Relaxed structures: Ba2BiTaO6

In Ba2BiTaO6, a fraction x of the Ba atoms was replaced by Sr. Every composition used one cell of 10 atoms with 2 of these sites, and the atoms and the lattice relaxed.

BaSrBiTaO6 (Cm), relaxed in PBEsol:
{"group": "Cm", "cell": {"a": 10.24, "b": 5.956, "c": 6.021, "beta": 124.86}, "sites": [["Ba", "2a", 0.2514, 0.5, 0.2581], ["Bi", "2a", 0.4982, 0.5, 0.995], ["O", "2a", 0.2305, 0.5, 0.8085], ["O", "2a", 0.2771, 0, 0.1719], ["O", "4b", 0.0514, 0.2564, 0.3369], ["O", "4b", 0.4471, 0.2254, 0.6846], ["Sr", "2a", 0.2469, 0, 0.7264], ["Ta", "2a", 0.4989, 0, 0.4971]]}

Sr2BiTaO6 (C2/m), unstable to distortion according to a learned potential, relaxed in r2SCAN:
{"group": "C2/m", "cell": {"a": 10.142, "b": 5.917, "c": 5.974, "beta": 124.45}, "sites": [["Bi", "2a", 0, 0, 0], ["O", "4i", 0.2253, 0.5, 0.8287], ["O", "8j", 0.0597, 0.2647, 0.3338], ["Sr", "4i", 0.2465, 0, 0.7285], ["Ta", "2d", 0, 0.5, 0.5]]}
